Ba2ZnSn (Fm-3m)

The starting structure is a calculated one from the Alexandria database (agm002193891).

Method
We optimised the atoms and lattice with plane-wave PBEsol in GPAW, keeping the symmetry. For comparison we relaxed it with the machine-learned potential MACE-MPA-0+D3(BJ).

Computing times, on virtual CPUs of a shared AMD EPYC server
Method | k-points | One run
PBEsol (GPAW) | 6×6×6 | 32 s on 2 CPUs
r2SCAN (VASP) | 6×6×6 | not given
sX-LDA (VASP) | 3×3×3 | not given
HSE06 (VASP) | 3×3×3 | not given
MACE-MPA-0+D3(BJ) | n/a | under 1 s on 1 CPU
One run is the wall time to compute the 4-atom cell from scratch, at fixed geometry with those k-points, plus any analysis of its bands, orbitals and charges, which differs between methods. Semilocal runs correct the energies, forces and stresses of HSE06 (VASP) for a coarse k-mesh, and a single run's time leaves them out.

Structure
data_Ba2ZnSn
_symmetry_space_group_name_H-M 'Fm-3m'
_symmetry_Int_Tables_number 225
_cell_length_a 8.224
_cell_length_b 8.224
_cell_length_c 8.224
_cell_angle_alpha 90
_cell_angle_beta 90
_cell_angle_gamma 90
loop_
_atom_site_label
_atom_site_fract_x
_atom_site_fract_y
_atom_site_fract_z
Zn1 0 0 0
Sn1 0 0 0.5
Ba1 0.25 0.25 0.25

Properties
Property | PBEsol | MACE-MPA-0+D3(BJ)
Formation energy (eV/atom) | −0.438 | −0.455
Volume per atom (Å³) | 34.76 | 35.02
Bulk modulus (GPa) | 28 | 29
Shear modulus (GPa) | 17 | 18
Debye temperature from elasticity (K) | 177 | 185
Highest TO phonon at Γ (cm⁻¹) | 98 | 94

It has no band gap in PBEsol.

Stability
At 0 K, PBEsol finds no imaginary vibration at the zone centre, though MACE-MPA-0+D3(BJ) finds a vibration that is very soft or unstable.